Relaxed structures: Li2S

Films of Li2S with (110) faces were cut to different thicknesses. Each has the bulk's composition, and bare surfaces. The in-plane lattice was held at the bulk's, and all atoms relaxed.

Li2S (Fm-3m), relaxed in r2SCAN (VASP):
{"group": "Fm-3m", "cell": {"a": 5.683}, "sites": [["Li", "8c", 0.25, 0.25, 0.25], ["S", "4a", 0, 0, 0]]}

Li2S (Fm-3m), relaxed in PBEsol+D3(BJ) (GPAW):
{"group": "Fm-3m", "cell": {"a": 5.59}, "sites": [["Li", "8c", 0.25, 0.25, 0.25], ["S", "4a", 0, 0, 0]]}

The (110) surface of Li2S (Fm-3m), 4.0 Å film, relaxed in r2SCAN (VASP) (doubtful):
6
Lattice="4.0184 0 0 0 5.6829 0 0 0 15.0124" pbc="T T F"
Li 0 1.56 6.619
S 2.009 2.841 6.622
Li 0 4.123 6.619
S 0 0 8.39
Li 2.009 1.282 8.393
Li 2.009 4.401 8.393

The (110) surface of Li2S (Fm-3m), 4.0 Å film, relaxed in PBEsol+D3(BJ) (GPAW):
6
Lattice="3.9528 0 0 0 5.5901 0 0 0 15.0124" pbc="T T F"
Li 0 1.509 6.591
S 1.976 2.795 6.586
Li 0 4.081 6.591
S 0 0 8.427
Li 1.976 1.286 8.422
Li 1.976 4.304 8.422

The (110) surface of Li2S (Fm-3m), 10.1 Å film, relaxed in r2SCAN (VASP):
15
Lattice="4.0184 0 0 0 5.6829 0 0 0 21.0496" pbc="T T F"
Li 0 1.571 6.629
S 2.009 2.841 6.554
Li 0 4.112 6.629
S 0 0 8.485
Li 2.009 1.438 8.516
Li 2.009 4.244 8.516
Li 0 1.423 10.525
S 2.009 2.841 10.525
Li 0 4.26 10.525
Li 2.009 1.438 12.533
Li 2.009 4.244 12.533
S 0 0 12.565
Li 0 1.571 14.42
Li 0 4.112 14.42
S 2.009 2.841 14.495

The (110) surface of Li2S (Fm-3m), 10.1 Å film, relaxed in PBEsol (VASP):
15
Lattice="3.9985 0 0 0 5.6547 0 0 0 21.0496" pbc="T T F"
Li 0 1.555 6.632
S 1.999 2.827 6.559
Li 0 4.1 6.632
S 0 0 8.49
Li 1.999 1.429 8.521
Li 1.999 4.226 8.521
Li 0 1.418 10.525
S 1.999 2.827 10.525
Li 0 4.237 10.525
Li 1.999 1.429 12.529
Li 1.999 4.226 12.529
S 0 0 12.56
Li 0 1.555 14.418
Li 0 4.1 14.418
S 1.999 2.827 14.49

The (110) surface of Li2S (Fm-3m), 10.1 Å film, relaxed in PBEsol+D3(BJ) (GPAW):
15
Lattice="3.9528 0 0 0 5.5901 0 0 0 21.0496" pbc="T T F"
Li 0 1.521 6.628
S 1.976 2.795 6.553
Li 0 4.069 6.628
S 0 0 8.505
Li 1.976 1.418 8.532
Li 1.976 4.173 8.532
Li 0 1.396 10.525
S 1.976 2.795 10.525
Li 0 4.194 10.525
S 0 0 12.545
Li 1.976 1.418 12.518
Li 1.976 4.173 12.518
Li 0 1.521 14.421
Li 0 4.069 14.421
S 1.976 2.795 14.497

The (110) surface of Li2S (Fm-3m), 16.1 Å film, relaxed in r2SCAN (VASP) (doubtful):
24
Lattice="4.0184 0 0 0 5.6829 0 0 0 27.0868" pbc="T T F"
S 2.009 2.841 6.59
Li 0 1.582 6.662
Li 0 4.101 6.662
S 0 0 8.501
Li 2.009 1.431 8.546
Li 2.009 4.252 8.546
Li 0 1.414 10.537
Li 0 4.269 10.537
S 2.009 2.841 10.556
S 0 0 12.534
Li 2.009 1.432 12.546
Li 2.009 4.251 12.546
Li 0 1.409 14.541
Li 0 4.274 14.541
S 2.009 2.841 14.553
S 0 0 16.531
Li 2.009 1.427 16.55
Li 2.009 4.256 16.55
Li 0 1.41 18.541
Li 0 4.273 18.541
S 2.009 2.841 18.586
Li 2.009 1.26 20.424
Li 2.009 4.423 20.424
S 0 0 20.497

The (110) surface of Li2S (Fm-3m), 16.1 Å film, relaxed in PBEsol (VASP):
24
Lattice="3.9985 0 0 0 5.6547 0 0 0 27.0868" pbc="T T F"
Li 0 1.555 6.643
S 1.999 2.827 6.577
Li 0 4.1 6.643
S 0 0 8.496
Li 1.999 1.428 8.537
Li 1.999 4.227 8.537
Li 0 1.415 10.532
Li 0 4.239 10.532
S 1.999 2.827 10.554
S 0 0 12.533
Li 1.999 1.415 12.545
Li 1.999 4.24 12.545
Li 0 1.412 14.542
Li 0 4.242 14.542
S 1.999 2.827 14.554
S 0 0 16.533
Li 1.999 1.412 16.554
Li 1.999 4.243 16.554
Li 0 1.399 18.55
Li 0 4.255 18.55
S 1.999 2.827 18.591
Li 1.999 1.273 20.444
Li 1.999 4.382 20.444
S 0 0 20.51

The (110) surface of Li2S (Fm-3m), 16.1 Å film, relaxed in PBEsol+D3(BJ) (GPAW):
24
Lattice="3.9528 0 0 0 5.5901 0 0 0 27.0868" pbc="T T F"
S 1.976 2.795 6.612
Li 0 1.52 6.685
Li 0 4.07 6.685
S 0 0 8.553
Li 1.976 1.417 8.588
Li 1.976 4.174 8.588
Li 0 1.397 10.567
S 1.976 2.795 10.587
Li 0 4.193 10.567
S 0 0 12.546
Li 1.976 1.398 12.557
Li 1.976 4.192 12.557
Li 0 1.397 14.529
S 1.976 2.795 14.541
Li 0 4.193 14.529
S 0 0 16.5
Li 1.976 1.398 16.52
Li 1.976 4.193 16.52
Li 0 1.378 18.499
S 1.976 2.795 18.534
Li 0 4.212 18.499
Li 1.976 1.275 20.402
Li 1.976 4.315 20.402
S 0 0 20.475

The (110) surface of Li2S (Fm-3m), 22.1 Å film, relaxed in r2SCAN (VASP) (doubtful):
33
Lattice="4.0184 0 0 0 5.6829 0 0 0 33.124" pbc="T T F"
S 2.009 2.841 6.603
Li 0 1.575 6.677
Li 0 4.108 6.677
S 0 0 8.517
Li 2.009 1.435 8.558
Li 2.009 4.248 8.558
Li 0 1.42 10.549
Li 0 4.263 10.549
S 2.009 2.841 10.57
S 0 0 12.553
Li 2.009 1.423 12.559
Li 2.009 4.26 12.559
Li 0 1.421 14.561
S 2.009 2.841 14.562
Li 0 4.262 14.561
S 0 0 16.562
Li 2.009 1.422 16.562
Li 2.009 4.261 16.562
Li 0 1.421 18.563
S 2.009 2.841 18.562
Li 0 4.262 18.563
S 0 0 20.571
Li 2.009 1.423 20.565
Li 2.009 4.26 20.565
Li 0 1.42 22.575
S 2.009 2.841 22.554
Li 0 4.263 22.575
S 0 0 24.607
Li 2.009 1.435 24.566
Li 2.009 4.248 24.566
Li 0 1.575 26.447
Li 0 4.108 26.447
S 2.009 2.841 26.521

The (110) surface of Li2S (Fm-3m), 22.1 Å film, relaxed in PBEsol (VASP):
33
Lattice="3.9985 0 0 0 5.6547 0 0 0 33.124" pbc="T T F"
Li 0 1.553 6.645
S 1.999 2.827 6.577
Li 0 4.101 6.645
S 0 0 8.498
Li 1.999 1.428 8.538
Li 1.999 4.226 8.538
Li 0 1.415 10.536
Li 0 4.24 10.536
S 1.999 2.827 10.554
S 0 0 12.54
Li 1.999 1.416 12.549
Li 1.999 4.238 12.549
Li 0 1.412 14.554
S 1.999 2.827 14.556
Li 0 4.243 14.554
S 0 0 16.562
Li 1.999 1.416 16.562
Li 1.999 4.239 16.562
Li 0 1.412 18.57
S 1.999 2.827 18.568
Li 0 4.243 18.57
S 0 0 20.584
Li 1.999 1.416 20.575
Li 1.999 4.238 20.575
Li 0 1.415 22.588
S 1.999 2.827 22.569
Li 0 4.24 22.588
S 0 0 24.626
Li 1.999 1.428 24.586
Li 1.999 4.226 24.586
Li 0 1.553 26.479
S 1.999 2.827 26.547
Li 0 4.101 26.479

The (110) surface of Li2S (Fm-3m), 22.1 Å film, relaxed in PBEsol+D3(BJ) (GPAW):
33
Lattice="3.9528 0 0 0 5.5901 0 0 0 33.124" pbc="T T F"
S 1.976 2.795 6.592
Li 0 1.523 6.669
Li 0 4.067 6.669
S 0 0 8.541
Li 1.976 1.414 8.568
Li 1.976 4.177 8.568
Li 0 1.397 10.563
S 1.976 2.795 10.575
Li 0 4.193 10.563
S 0 0 12.554
Li 1.976 1.402 12.557
Li 1.976 4.188 12.557
Li 0 1.391 14.555
S 1.976 2.795 14.558
Li 0 4.199 14.555
S 0 0 16.562
Li 1.976 1.406 16.562
Li 1.976 4.184 16.562
Li 0 1.391 18.569
S 1.976 2.795 18.566
Li 0 4.199 18.569
S 0 0 20.57
Li 1.976 1.402 20.567
Li 1.976 4.188 20.567
S 1.976 2.795 22.549
Li 0 1.397 22.561
Li 0 4.193 22.561
S 0 0 24.583
Li 1.976 1.414 24.556
Li 1.976 4.177 24.556
Li 0 1.523 26.455
S 1.976 2.795 26.532
Li 0 4.067 26.455
